Relaxed structures: Mg6In2Ga

In Mg6In2Ga, one In atom in 6 was replaced by Zn or Cd. All runs used one cell of 27 atoms, in which the atoms and the lattice relaxed.

Mg6In2Ga (P-62m), relaxed in N12 (VASP):
{"group": "P-62m", "cell": {"a": 7.988, "c": 3.449}, "sites": [["Ga", "1b", 0, 0, 0.5], ["In", "2c", "1/3", "2/3", 0], ["Mg", "3f", 0, 0.2691, 0], ["Mg", "3g", 0, 0.6323, 0.5]]}

Mg6In2Ga (P-62m), relaxed in HSE06 (our DFT code):
{"group": "P-62m", "cell": {"a": 8.06, "c": 3.516}, "sites": [["Ga", "1b", 0, 0, 0.5], ["In", "2c", "1/3", "2/3", 0], ["Mg", "3f", 0, 0.7311, 0], ["Mg", "3g", 0, 0.3675, 0.5]]}

Zn substituting for In in Mg6In2Ga (P-62m), 1 in 6, relaxed in r2SCAN (our DFT code):
{"group": "P-6", "cell": {"a": 7.97, "c": 10.469}, "sites": [["Ga", "1b", 0, 0, 0.5], ["Ga", "2g", 0, 0, 0.1483], ["In", "1c", "1/3", "2/3", 0], ["In", "2h", "1/3", "2/3", 0.3278], ["In", "2i", "2/3", "1/3", 0.3359], ["Mg", "3j", 0.2889, 0.2812, 0], ["Mg", "3k", 0.0026, 0.3712, 0.5], ["Mg", "6l", 0.0017, 0.7407, 0.3268], ["Mg", "6l", 0.3801, 0.0121, 0.1605], ["Zn", "1e", "2/3", "1/3", 0]]}

Zn substituting for In in Mg6In2Ga (P-62m), 1 in 6, relaxed in PBEsol (our DFT code):
{"group": "P-6", "cell": {"a": 7.957, "c": 10.433}, "sites": [["Ga", "1b", 0, 0, 0.5], ["Ga", "2g", 0, 0, 0.1496], ["In", "1c", "1/3", "2/3", 0], ["In", "2h", "1/3", "2/3", 0.3272], ["In", "2i", "2/3", "1/3", 0.3356], ["Mg", "3j", 0.2893, 0.2815, 0], ["Mg", "3k", 0.0028, 0.3725, 0.5], ["Mg", "6l", 0.0017, 0.7389, 0.3277], ["Mg", "6l", 0.3795, 0.0118, 0.1606], ["Zn", "1e", "2/3", "1/3", 0]]}

Zn substituting for In in Mg6In2Ga (P-62m), 1 in 6, relaxed in N12 (VASP):
{"group": "P-6", "cell": {"a": 7.926, "c": 10.362}, "sites": [["Ga", "1b", 0, 0, 0.5], ["Ga", "2g", 0, 0, 0.1508], ["In", "1c", "1/3", "2/3", 0], ["In", "2h", "1/3", "2/3", 0.3268], ["In", "2i", "2/3", "1/3", 0.3341], ["Mg", "3j", 0.288, 0.2808, 0], ["Mg", "3k", 0.0021, 0.3713, 0.5], ["Mg", "6l", 0.0014, 0.7386, 0.3289], ["Mg", "6l", 0.3766, 0.0104, 0.1605], ["Zn", "1e", "2/3", "1/3", 0]]}

Zn substituting for In in Mg6In2Ga (P-62m), 1 in 6, relaxed in HSE06 (our DFT code):
{"group": "P-6", "cell": {"a": 8.014, "c": 10.528}, "sites": [["Ga", "1b", 0, 0, 0.5], ["Ga", "2g", 0, 0, 0.1486], ["In", "1c", "1/3", "2/3", 0], ["In", "2h", "1/3", "2/3", 0.3283], ["In", "2i", "2/3", "1/3", 0.3349], ["Mg", "3j", 0.2892, 0.2816, 0], ["Mg", "3k", 0.0018, 0.3696, 0.5], ["Mg", "6l", 0.0016, 0.7396, 0.3275], ["Mg", "6l", 0.3771, 0.0106, 0.1609], ["Zn", "1e", "2/3", "1/3", 0]]}

Cd substituting for In in Mg6In2Ga (P-62m), 1 in 6, relaxed in r2SCAN (our DFT code):
{"group": "P-6", "cell": {"a": 8.008, "c": 10.505}, "sites": [["Cd", "1e", "2/3", "1/3", 0], ["Ga", "1b", 0, 0, 0.5], ["Ga", "2g", 0, 0, 0.161], ["In", "1c", "1/3", "2/3", 0], ["In", "2h", "1/3", "2/3", 0.33], ["In", "2i", "2/3", "1/3", 0.3332], ["Mg", "3j", 0.2736, 0.2714, 0], ["Mg", "3k", 0.3709, 0.0001, 0.5], ["Mg", "6l", 0.0007, 0.7354, 0.3309], ["Mg", "6l", 0.3736, 0.0053, 0.1637]]}

Cd substituting for In in Mg6In2Ga (P-62m), 1 in 6, relaxed in PBEsol (our DFT code):
{"group": "P-6", "cell": {"a": 7.991, "c": 10.471}, "sites": [["Cd", "1e", "2/3", "1/3", 0], ["Ga", "1b", 0, 0, 0.5], ["Ga", "2g", 0, 0, 0.1604], ["In", "1c", "1/3", "2/3", 0], ["In", "2h", "1/3", "2/3", 0.3295], ["In", "2i", "2/3", "1/3", 0.3337], ["Mg", "3j", 0.2755, 0.2732, 0], ["Mg", "3k", 0.0004, 0.3715, 0.5], ["Mg", "6l", 0.0007, 0.7345, 0.331], ["Mg", "6l", 0.374, 0.0056, 0.1635]]}

Cd substituting for In in Mg6In2Ga (P-62m), 1 in 6, relaxed in N12 (VASP):
{"group": "P-6", "cell": {"a": 7.964, "c": 10.393}, "sites": [["Cd", "1e", "2/3", "1/3", 0], ["Ga", "1b", 0, 0, 0.5], ["Ga", "2g", 0, 0, 0.1611], ["In", "1c", "1/3", "2/3", 0], ["In", "2h", "1/3", "2/3", 0.3297], ["In", "2i", "2/3", "1/3", 0.3335], ["Mg", "3j", 0.2747, 0.2727, 0], ["Mg", "3k", 0.0002, 0.37, 0.5], ["Mg", "6l", 0.0005, 0.7342, 0.3316], ["Mg", "6l", 0.3716, 0.0048, 0.1638]]}

Cd substituting for In in Mg6In2Ga (P-62m), 1 in 6, relaxed in HSE06 (our DFT code):
{"group": "P-6", "cell": {"a": 8.047, "c": 10.565}, "sites": [["Cd", "1e", "2/3", "1/3", 0], ["Ga", "1b", 0, 0, 0.5], ["Ga", "2g", 0, 0, 0.1612], ["In", "1c", "1/3", "2/3", 0], ["In", "2h", "1/3", "2/3", 0.3301], ["In", "2i", "2/3", "1/3", 0.3329], ["Mg", "3j", 0.2741, 0.2721, 0], ["Mg", "3k", 0.3696, 0.0004, 0.5], ["Mg", "6l", 0.0007, 0.7344, 0.3311], ["Mg", "6l", 0.3716, 0.0048, 0.1638]]}
